Relaxed structures: SiC

Hydrostatic pressure was applied to SiC. The atoms and the lattice relaxed at each pressure.

SiC (P3m1), unstable to distortion according to a learned potential, relaxed in LDA (CP2K):
{"group": "P3m1", "cell": {"a": 2.751, "c": 9.565}, "sites": [["C", "1a", 0, 0, 0.8036], ["C", "1b", "1/3", "2/3", 0.8523], ["C", "1c", "2/3", "1/3", 0.1255], ["Si", "1a", 0, 0, 0.5984], ["Si", "1b", "1/3", "2/3", 0.0506], ["Si", "1c", "2/3", "1/3", 0.3196]]}

SiC (P3m1), at 0.5 GPa, relaxed in rev-vdW-DF2 (VASP):
{"group": "P3m1", "cell": {"a": 2.793, "c": 9.781}, "sites": [["C", "1a", 0, 0, 0.8048], ["C", "1b", "1/3", "2/3", 0.8539], ["C", "1c", "2/3", "1/3", 0.1235], ["Si", "1a", 0, 0, 0.6025], ["Si", "1b", "1/3", "2/3", 0.0497], ["Si", "1c", "2/3", "1/3", 0.3155]]}

SiC (P3m1), at 0.5 GPa, relaxed in LDA (CP2K):
{"group": "P3m1", "cell": {"a": 2.748, "c": 9.533}, "sites": [["C", "1a", 0, 0, 0.8031], ["C", "1b", "1/3", "2/3", 0.8519], ["C", "1c", "2/3", "1/3", 0.1261], ["Si", "1a", 0, 0, 0.5974], ["Si", "1b", "1/3", "2/3", 0.0508], ["Si", "1c", "2/3", "1/3", 0.3207]]}

SiC (P3m1), at 1 GPa, relaxed in rev-vdW-DF2 (VASP):
{"group": "P3m1", "cell": {"a": 2.789, "c": 9.752}, "sites": [["C", "1a", 0, 0, 0.8044], ["C", "1b", "1/3", "2/3", 0.8536], ["C", "1c", "2/3", "1/3", 0.124], ["Si", "1a", 0, 0, 0.6016], ["Si", "1b", "1/3", "2/3", 0.0499], ["Si", "1c", "2/3", "1/3", 0.3165]]}

SiC (P3m1), at 1 GPa, relaxed in LDA (CP2K):
{"group": "P3m1", "cell": {"a": 2.746, "c": 9.493}, "sites": [["C", "1a", 0, 0, 0.8025], ["C", "1b", "1/3", "2/3", 0.8515], ["C", "1c", "2/3", "1/3", 0.1267], ["Si", "1a", 0, 0, 0.5961], ["Si", "1b", "1/3", "2/3", 0.0511], ["Si", "1c", "2/3", "1/3", 0.322]]}

SiC (P3m1), at 2 GPa, relaxed in rev-vdW-DF2 (VASP):
{"group": "P3m1", "cell": {"a": 2.783, "c": 9.691}, "sites": [["C", "1a", 0, 0, 0.8036], ["C", "1b", "1/3", "2/3", 0.853], ["C", "1c", "2/3", "1/3", 0.125], ["Si", "1a", 0, 0, 0.5998], ["Si", "1b", "1/3", "2/3", 0.0503], ["Si", "1c", "2/3", "1/3", 0.3184]]}

SiC (P3m1), at 2 GPa, relaxed in LDA (CP2K):
{"group": "P3m1", "cell": {"a": 2.751, "c": 9.112}, "sites": [["C", "1a", 0, 0, 0.7965], ["C", "1b", "1/3", "2/3", 0.847], ["C", "1c", "2/3", "1/3", 0.1328], ["Si", "1a", 0, 0, 0.5817], ["Si", "1b", "1/3", "2/3", 0.0549], ["Si", "1c", "2/3", "1/3", 0.337]]}
